Relaxed structures: Zn2SnGeO6

One point defect at a time was put into Zn2SnGeO6: Sn-on-Zn antisite (site 2 of 2); O interstitial. The perfect cell has 40 atoms. Its lattice was held, and the atoms relaxed.

A neutral Sn-on-Zn antisite (site 2 of 2) in Zn2SnGeO6 (R3), 40-atom cell, relaxed in PBE (VASP):
{"group": "R3", "cell": {"a": 10.445, "c": 13.773}, "sites": [["Ge", "3a", 0, 0, 0.9988], ["Ge", "9b", 0.1691, 0.8293, 0.3342], ["O", "9b", 0.0003, 0.6829, 0.2631], ["O", "9b", 0.0172, 0.1649, 0.9326], ["O", "9b", 0.0239, 0.8403, 0.4209], ["O", "9b", 0.0291, 0.3436, 0.4271], ["O", "9b", 0.1292, 0.4613, 0.931], ["O", "9b", 0.1502, 0.1411, 0.0941], ["O", "9b", 0.1617, 0.0168, 0.5964], ["O", "9b", 0.1627, 0.6855, 0.4245], ["Sn", "3a", 0, 0, 0.2291], ["Sn", "3a", 0, 0, 0.4938], ["Sn", "9b", 0.0079, 0.5054, 0.4971], ["Zn", "3a", 0, 0, 0.7102], ["Zn", "9b", 0.0017, 0.4983, 0.2213], ["Zn", "9b", 0.0019, 0.4978, 0.7176]]}

A neutral O interstitial in Zn2SnGeO6 (R3), 40-atom cell, relaxed in PBE (VASP):
41
Lattice="0 6.0303 4.5911 -5.2224 -3.0152 4.5911 5.2224 -3.0152 4.5911" pbc="T T T"
Sn -2.621 -1.438 2.387
O -0.781 -1.768 3.291
O 1.899 0.147 3.336
O -1.132 1.654 3.325
Zn -0.033 0.048 3.78
Ge -5.189 -2.993 4.603
Ge 0.027 -3.017 4.619
Ge 2.569 1.534 4.615
O -1.432 -0.407 5.387
O -1.642 -3.251 5.544
O 3.559 0.202 5.545
O 0.887 1.337 5.522
O -1.998 3.236 5.486
O 3.622 -3.141 5.588
O 0.769 -1.564 5.6
O -4.558 -1.461 5.566
O 0.958 4.695 5.566
O -1.944 0.88 5.89
Zn 2.674 -1.488 6.065
Zn -0.08 3.015 6.149
Zn -2.701 -1.681 6.257
Sn 0.031 -0.038 6.918
Sn 2.59 4.492 6.924
O -0.831 -4.73 7.939
O -1.138 -1.411 7.926
O -3.471 -0.217 7.939
O 1.805 -0.091 7.868
O 4.555 1.73 7.914
O 1.906 -2.797 7.99
O -0.635 1.638 7.963
O -3.667 3.121 7.97
O 1.534 3.09 7.953
Zn -0.035 -2.982 8.49
Zn -2.568 1.51 8.471
Zn 2.67 1.61 8.559
Ge 2.465 -1.291 9.084
O 0.807 -1.554 10.054
O -1.981 0.004 10.151
O 0.963 1.713 10.212
Zn -0.048 0.084 10.762
Sn -0.006 -2.944 11.498
